Pr2Ni2O3N (Fmmm)

This crystal was built from NdNiO2 (P4/mmm) by replacing Nd by Pr, then replacing 25% of the O by N in an ordered pattern.

PBEsol: plane-wave DFT (VASP), gave the structure
SevenNet-l3i5: machine-learned potential, relaxed for itself

Computing times, on virtual CPUs of a shared Intel Xeon server
Method | k-points | One run
PBEsol (VASP) | 10×10×10 | not given
HSE06 (VASP) | 5×5×5 | not given
SevenNet-l3i5 | n/a | under 1 s on 1 CPU
PBEsol+DMFT (w2dynamics) | 8×8×8 | 7.3 min on 8 CPUs
One run is the wall time to compute the 8-atom cell from scratch, at fixed geometry with those k-points, plus any analysis of its bands, orbitals and charges, which differs between methods. DMFT's k-points and times are for primitive cells, which can have fewer atoms, and one run covers its bands and all the iterations of its loop.

PBEsol: Without U the 4f levels lie too near the Fermi level. The density of states is a broadened average over interpolated bands, and can be 20% or more from the value at the Fermi level itself. The spins were started parallel, and another order may lie lower.

The crystal is orthorhombic (Fmmm). Its primitive cell in JSON:
{"lattice_angstrom": [[3.8158, 0.0, 3.2007], [0.0, 3.8331, 3.2007], [-3.8158, 0.0, 3.2007]], "species": ["N", "O", "O", "O", "Ni", "Ni", "Pr", "Pr"], "fractional": [[0.0, 0.5, 0.0], [0.5, 0.5, 0.5], [0.5, 0.0, 0.0], [0.0, 0.0, 0.5], [0.2437, 0.5, 0.7563], [0.7563, 0.5, 0.2437], [0.0, 0.0, 0.0], [0.5, 0.0, 0.5]]}

At 0 K, SevenNet-l3i5 finds it unstable, with imaginary vibration at the zone centre (down to 116i cm⁻¹).

Property | Method and value
Formation energy (eV/atom) | PBEsol gives −1.916
Spin moment per atom (μB) | PBEsol gives 0.41
Volume per atom (Å³) | PBEsol gives 11.70, SevenNet-l3i5 gives 13.09
Density of states within 0.4 eV of E_F (states/eV per atom) | PBEsol gives 1.67

It has no band gap in PBEsol, and the states at the Fermi level are mainly Pr f. Dynamical mean-field theory (PBEsol+DMFT in w2dynamics; U = 8.9 eV and J = 0.93 eV on Ni d; a static U of 6 eV on N p and 8 eV on O p; no 4f states) describes the paramagnet at 600 K. Such results depend on U and J, and some true Mott insulators stay metals. The paramagnet is a Fermi liquid. It has a mass enhancement of 1.9 and no large unscreened d moment.